Computed properties of Pt7NiGe4 (C2/m)

This crystal was built from Co7NiGe4 (C2/m; itself made from Co2Ge by substitution) by replacing Co by Pt.

How was it computed?
Structure relaxed by PBEsol in our DFT code. Relaxed separately: the hybrid HSE06 (our DFT code) and the machine-learned potential SevenNet-l3i5.

Computing times, on virtual CPUs of a shared AMD EPYC server
Method | k-points | One run
PBEsol (our DFT code) | 8×8×8 | 76 s on 2 CPUs
r2SCAN (VASP) | 8×8×8 | not given
HSE03 (our DFT code) | 8×8×8 | 1.7 min on 16 CPUs
HSE06 (our DFT code) | 8×8×8 | 89 s on 16 CPUs
SevenNet-l3i5 | n/a | under 1 s on 1 CPU
One run is the wall time to compute the 12-atom cell from scratch, at fixed geometry with those k-points, plus any analysis of its bands, orbitals and charges, which differs between methods.

The cell's proportions changed by 35% as it relaxed. The properties listed below are for a state with no moment on Ni. HSE06 tends to make a metal's bands too wide and its moments too large, so a GGA is often nearer to measurement. The density of states is a broadened average over interpolated bands, and can be 20% or more from the value at the Fermi level itself.

Where are the atoms?
The crystal is monoclinic (C2/m). Its primitive cell in extended XYZ format, in Å:
12
Lattice="0 3.6275 0 1.5979 -1.8137 5.8352 8.0351 -1.8137 -1.3902" pbc="T T T"
Pt 5.739 0 -0.378
Pt 7.123 0 3.386
Pt 0 0 0
Pt 3.894 0 4.823
Pt 2.61 1.814 3.125
Pt 2.51 0 1.059
Pt 7.023 -1.814 1.32
Ni 4.816 0 2.222
Ge 4.297 1.814 0.642
Ge 5.336 -1.814 3.803
Ge 9.126 -1.814 2.729
Ge 0.507 1.814 1.716

What does the calculation predict?
Formation energy (eV/atom): PBEsol gives −0.337, HSE06 gives −0.437, SevenNet-l3i5 gives −0.362
Volume per atom (Å³): PBEsol gives 14.84, HSE06 gives 14.93, SevenNet-l3i5 gives 15.39
Bulk modulus (GPa): SevenNet-l3i5 gives 184
Density of states within 0.4 eV of E_F (states/eV per atom): PBEsol gives 0.35, HSE06 gives 0.26

It has no band gap in PBEsol. It has none in HSE03 or HSE06 either. r2SCAN in our DFT code has no result, as it relaxes the parent to another structure.

What is known of its stability?
At 0 K, SevenNet-l3i5 finds a vibration that is very soft or unstable.